Relaxed structures: CuCNS

In CuCNS, one S atom in 8 was replaced by Ge or Sn. All runs used one cell of 32 atoms, in which the atoms and the lattice relaxed.

Ge substituting for S in CuCNS (R3m), 1 in 8, relaxed in r2SCAN:
{"group": "R3m", "cell": {"a": 7.576, "c": 33.029}, "sites": [["C", "3a", 0, 0, 0.4069], ["C", "3a", 0, 0, 0.9101], ["C", "9b", 0.0018, 0.5009, 0.9067], ["C", "9b", 0.1713, 0.3427, 0.7393], ["Cu", "3a", 0, 0, 0.0016], ["Cu", "3a", 0, 0, 0.4994], ["Cu", "9b", 0.001, 0.5005, 0.9992], ["Cu", "9b", 0.1741, 0.3481, 0.8319], ["Ge", "3a", 0, 0, 0.8515], ["N", "3a", 0, 0, 0.4422], ["N", "3a", 0, 0, 0.9453], ["N", "9b", 0.0024, 0.5012, 0.942], ["N", "9b", 0.1784, 0.3567, 0.7745], ["S", "3a", 0, 0, 0.3565], ["S", "9b", 0.001, 0.5005, 0.3558], ["S", "9b", 0.1673, 0.3346, 0.1896]]}

Ge substituting for S in CuCNS (R3m), 1 in 8, relaxed in PBEsol:
{"group": "R3m", "cell": {"a": 7.511, "c": 32.876}, "sites": [["C", "3a", 0, 0, 0.407], ["C", "3a", 0, 0, 0.9098], ["C", "9b", 0.0019, 0.501, 0.9069], ["C", "9b", 0.1712, 0.3424, 0.7393], ["Cu", "3a", 0, 0, 0.0015], ["Cu", "3a", 0, 0, 0.4996], ["Cu", "9b", 0.0013, 0.5006, 0.9994], ["Cu", "9b", 0.1763, 0.3527, 0.8317], ["Ge", "3a", 0, 0, 0.8509], ["N", "3a", 0, 0, 0.4427], ["N", "3a", 0, 0, 0.9454], ["N", "9b", 0.003, 0.5015, 0.9425], ["N", "9b", 0.1781, 0.3562, 0.7748], ["S", "3a", 0, 0, 0.3563], ["S", "9b", 0.001, 0.5005, 0.3554], ["S", "9b", 0.1677, 0.3353, 0.1894]]}

Ge substituting for S in CuCNS (R3m), 1 in 8, relaxed in r2SCAN+rVV10:
{"group": "R3m", "cell": {"a": 7.5, "c": 33.03}, "sites": [["C", "3a", 0, 0, 0.4071], ["C", "3a", 0, 0, 0.9099], ["C", "9b", 0.0022, 0.5011, 0.9069], ["C", "9b", 0.1714, 0.3428, 0.7393], ["Cu", "3a", 0, 0, 0.0013], ["Cu", "3a", 0, 0, 0.4994], ["Cu", "9b", 0.0014, 0.5007, 0.9991], ["Cu", "9b", 0.1748, 0.3497, 0.8317], ["Ge", "3a", 0, 0, 0.8514], ["N", "3a", 0, 0, 0.4424], ["N", "3a", 0, 0, 0.9452], ["N", "9b", 0.0031, 0.5015, 0.9421], ["N", "9b", 0.1787, 0.3574, 0.7745], ["S", "3a", 0, 0, 0.3567], ["S", "9b", 0.0011, 0.5006, 0.3558], ["S", "9b", 0.1674, 0.3348, 0.1898]]}

Sn substituting for S in CuCNS (R3m), 1 in 8, relaxed in r2SCAN:
{"group": "R3m", "cell": {"a": 7.645, "c": 33.136}, "sites": [["C", "3a", 0, 0, 0.4079], ["C", "3a", 0, 0, 0.911], ["C", "9b", 0.0044, 0.5022, 0.9076], ["C", "9b", 0.1765, 0.353, 0.7387], ["Cu", "3a", 0, 0, 0.0021], ["Cu", "3a", 0, 0, 0.5001], ["Cu", "9b", 0.003, 0.5015, 0.9999], ["Cu", "9b", 0.1899, 0.3797, 0.8306], ["N", "3a", 0, 0, 0.443], ["N", "3a", 0, 0, 0.9461], ["N", "9b", 0.0062, 0.5031, 0.9427], ["N", "9b", 0.188, 0.376, 0.7736], ["S", "3a", 0, 0, 0.3576], ["S", "9b", 0.0008, 0.5004, 0.3555], ["S", "9b", 0.1686, 0.3373, 0.1906], ["Sn", "3a", 0, 0, 0.8456]]}

Sn substituting for S in CuCNS (R3m), 1 in 8, relaxed in PBEsol:
{"group": "R3m", "cell": {"a": 7.572, "c": 32.988}, "sites": [["C", "3a", 0, 0, 0.4079], ["C", "3a", 0, 0, 0.9106], ["C", "9b", 0.0042, 0.5021, 0.9077], ["C", "9b", 0.1764, 0.3528, 0.7387], ["Cu", "3a", 0, 0, 0.0018], ["Cu", "3a", 0, 0, 0.5002], ["Cu", "9b", 0.0029, 0.5015, 0], ["Cu", "9b", 0.1924, 0.3848, 0.8304], ["N", "3a", 0, 0, 0.4435], ["N", "3a", 0, 0, 0.946], ["N", "9b", 0.0062, 0.5031, 0.9432], ["N", "9b", 0.1876, 0.3752, 0.7739], ["S", "3a", 0, 0, 0.3573], ["S", "9b", 0.0007, 0.5004, 0.3551], ["S", "9b", 0.1692, 0.3385, 0.1904], ["Sn", "3a", 0, 0, 0.8451]]}

Sn substituting for S in CuCNS (R3m), 1 in 8, relaxed in r2SCAN+rVV10:
{"group": "R3m", "cell": {"a": 7.565, "c": 33.135}, "sites": [["C", "3a", 0, 0, 0.4082], ["C", "3a", 0, 0, 0.9105], ["C", "9b", 0.0053, 0.5026, 0.9078], ["C", "9b", 0.1768, 0.3535, 0.7387], ["Cu", "3a", 0, 0, 0.0014], ["Cu", "3a", 0, 0, 0.5003], ["Cu", "9b", 0.0036, 0.5018, 0.9999], ["Cu", "9b", 0.1913, 0.3827, 0.8303], ["N", "3a", 0, 0, 0.4434], ["N", "3a", 0, 0, 0.9455], ["N", "9b", 0.0075, 0.5037, 0.943], ["N", "9b", 0.1886, 0.3771, 0.7735], ["S", "3a", 0, 0, 0.358], ["S", "9b", 0.0008, 0.5004, 0.3554], ["S", "9b", 0.1689, 0.3379, 0.1909], ["Sn", "3a", 0, 0, 0.845]]}
